Computed properties of InGa2Al2PAs4 (Cm)

This crystal was built from In3Al2PAs4 (Cm; itself made from InAs by substitution) by replacing 66.7% of the In by Ga in an ordered pattern.

VASP relaxed the cell in PBE, with PBE PAW potentials (Al, P, Ga_d, As, In_d), a 450 eV cutoff, Gaussian smearing of 0.02 eV. That geometry also served for the hybrid PBE0@PBE (GPAW). A copy was also relaxed with the machine-learned potential PET-OMAD-S.

Computing times, on virtual CPUs of a shared server
Method | k-points | One run
PBE (VASP) | 6×6×6 | not given
r2SCAN (GPAW) | 6×6×6 | 8.3 min on 8 CPUs
PBE0@PBE (GPAW) | 3×3×3 | 5.1 min on 2 CPUs
PET-OMAD-S | n/a | under 1 s on 1 CPU
One run is the wall time to compute the 10-atom cell from scratch, at fixed geometry with those k-points, plus any analysis of its bands, orbitals and charges, which differs between methods.

The formation energy's elemental references include orthorhombic P.

The crystal is monoclinic (Cm). Its primitive cell in fractional coordinates:
a, b, c = 4.084, 7.083, 9.132 Å; α, β, γ = 74.96°, 102.92°, 106.76°
Al 0.601 0.0424 0.1596
Al 0.198 0.8409 0.5552
P 0.2121 0.6215 0.8028
As 0.0029 0.991 0.0148
As 0.5992 0.7911 0.4073
As 0.7952 0.3989 0.1914
As 0.3896 0.1962 0.583
Ga 0.7996 0.6545 0.9448
Ga 0.3958 0.4519 0.3397
In 0.0065 0.2615 0.7514

At 0 K, PET-OMAD-S finds no imaginary vibration in a supercell of 80 atoms. Its PBE energy of mixing from In3Al2PAs4 and Ga3Al2PAs4 in the Cm structure is +8 meV/atom.

Property | Method and value
Band gap (eV) | PBE gives 0.69, PBE0@PBE gives 2.09
Formation energy (eV/atom) | PBE gives −0.381, PET-OMAD-S gives −0.341
Volume per atom (Å³) | PBE gives 24.11, PET-OMAD-S gives 23.24
Bulk modulus (GPa) | PET-OMAD-S gives 65
Harmonic-mean electron mass (m_e) | PBE gives 0.056
Harmonic-mean hole mass (m_e) | PBE gives 0.13

In PBE the gap is direct; the valence edge is mainly As p.